Ti3Ru2Ir (P4/mmm)

The starting structure is a calculated one from the Alexandria database (agm003435707).

Structure relaxed by r2SCAN in our DFT code. Relaxed separately: the hybrid HSE06 (our DFT code).

Computing times, on virtual CPUs of a shared AMD EPYC server
Method | k-points | One run
r2SCAN (our DFT code) | 13×13×5 | 36 s on 1 CPU
r2SCAN+SOC (our DFT code) | 13×13×5 | 77 s on 1 CPU
HSE06 (our DFT code) | 12×12×5 | 31 s on 8 CPUs
RPA@r2SCAN (VASP) | n/a | not given
One run is the wall time to compute the 6-atom cell from scratch, at fixed geometry with those k-points, plus any analysis of its bands, orbitals and charges, which differs between methods. The RPA's time for a cell covers about twenty starts of its program, on the primitive cell and several k-meshes, which count as one run.

The plasma energy is the unscreened one, from the bands' slopes on the Fermi surface, which was sampled on a fine grid of its own, and not on the k-mesh. It is not the plasmon's energy, which is shifted by transitions between bands. Among metals that have been measured, Drude fits to optical data mostly come within 10% of such values for simple and noble metals. They are up to about 40% lower for transition metals and their compounds, and lower still for strongly correlated ones. The mean over directions is a root mean square. Spin-orbit coupling can matter with Ir: in tests on metals with 5d elements, it lowered the plasma energy by 5% typically and 17% at most. The product ρλ of resistivity and mean free path follows from the Fermi surface alone, which was sampled on a fine grid of its own, and not on the k-mesh. It assumes one mean free path λ for all electrons, and gives neither ρ nor λ by itself. The smaller it is, the less resistivity a thin film's or wire's surfaces add. As a guide to real films it is rough: among metals that have been measured, fits to resistivity against thickness match it for some, and are larger for most, at times tenfold. The mean over directions is a harmonic one, and can be far from the value in any one direction: here the values in the basal plane and along c differ by a factor of up to 2.2. Spin-orbit coupling can matter with Ir: in tests on W and Pt, it raised ρλ by 10 to 25%. HSE06 tends to make a metal's bands too wide and its moments too large, so a GGA is often nearer to measurement.

Property | Method and value
Formation energy (eV/atom) | r2SCAN gives −0.867, HSE06 gives −0.992
Volume per atom (Å³) | r2SCAN gives 14.55, HSE06 gives 14.38
Drude plasma energy (mean over directions), in eV | r2SCAN gives 4.23
Resistivity times mean free path, ρλ (mean over directions), in 10⁻¹⁶ Ω m² | r2SCAN gives 12.7

It has no band gap in r2SCAN, and the states at the Fermi level are mainly Ti d and Ir d. It has none in HSE06 either.

At 0 K, PBEsol in our DFT code finds no imaginary vibration in a supercell of 192 atoms. The RPA's numerical error is about 5 meV per atom in a crystal with a clear gap and 15 in one without, or at times three times that, so it doesn't resolve smaller differences. In RPA@r2SCAN (VASP), at the r2SCAN geometry, this crystal's formation energy from the elements is −0.794 eV/atom.

The crystal is tetragonal, P4/mmm (No. 123), with a = 3.086 Å, c = 9.165 Å. Its sites are Ti 1a (0, 0, 0), 2g (0, 0, 0.329); Ru 2h (1/2, 1/2, 0.167); Ir 1d (1/2, 1/2, 1/2).